Relaxed structures: TaGa3

In TaGa3, one Ga atom in 27 (site 1 of 2) was replaced by Al or Ge. All runs used one cell of 36 atoms, in which the atoms and the lattice relaxed.

Al substituting for Ga (site 1 of 2) in TaGa3 (I4/mmm), 1 in 27, relaxed in PBEsol (GPAW):
{"group": "I4/mmm", "cell": {"a": 11.381, "c": 8.648}, "sites": [["Al", "2a", 0, 0, 0], ["Ga", "4d", 0, 0.5, 0.25], ["Ga", "8h", 0.1664, 0.1664, 0.5], ["Ga", "8i", 0, 0.3339, 0], ["Ga", "16k", 0.1666, 0.3334, 0.25], ["Ga", "16n", 0, 0.1663, 0.2486], ["Ta", "2b", 0, 0, 0.5], ["Ta", "8h", 0.1676, 0.1676, 0], ["Ta", "8j", 0, 0.333, 0.5]]}

Ge substituting for Ga (site 1 of 2) in TaGa3 (I4/mmm), 1 in 27, relaxed in PBEsol (GPAW):
{"group": "I4/mmm", "cell": {"a": 11.382, "c": 8.669}, "sites": [["Ga", "4d", 0, 0.5, 0.25], ["Ga", "8h", 0.1673, 0.1673, 0.5], ["Ga", "8i", 0, 0.3332, 0], ["Ga", "16k", 0.1665, 0.3335, 0.25], ["Ga", "16n", 0, 0.1672, 0.2527], ["Ge", "2a", 0, 0, 0], ["Ta", "2b", 0, 0, 0.5], ["Ta", "8h", 0.1646, 0.1646, 0], ["Ta", "8j", 0, 0.3336, 0.5]]}
